Relaxed structures: LuLaTe6

Sheets with different numbers of (001) layers were taken from layered LuLaTe6, stacked as in the bulk. Indices refer to the conventional cell of the ordered crystal (Amm2). Each sheet stands free in vacuum, and its atoms and in-plane lattice relaxed.

A sheet of LuLaTe6 (Amm2), 1 layer, relaxed in PBE+D3(BJ) (VASP):
8
Lattice="4.3273 0 0 0 4.3273 0 0 0 22.1993" pbc="T T F"
Te 2.164 0 6.502
Te 0 2.164 6.502
Lu 0 0 8.953
Te 2.164 2.164 9.807
Te 0 0 12.087
La 2.164 2.164 13.104
Te 2.164 0 15.7
Te 0 2.164 15.7

A sheet of LuLaTe6 (Amm2), 2 layers, relaxed in PBE+D3(BJ) (VASP):
16
Lattice="4.3277 0 0 0 4.3163 0 0 0 34.9658" pbc="T T F"
Te 2.164 0 6.496
Te 0 2.158 6.494
Lu 0 0 8.95
Te 2.164 2.158 9.804
Te 0 0 12.078
La 2.164 2.158 13.103
Te 2.164 0 15.693
Te 0 2.158 15.69
Te 0 0 19.281
Te 2.164 2.158 19.273
Lu 2.164 0 21.722
Te 0 2.158 22.58
Te 2.164 0 24.855
La 0 2.158 25.877
Te 0 0 28.475
Te 2.164 2.158 28.473
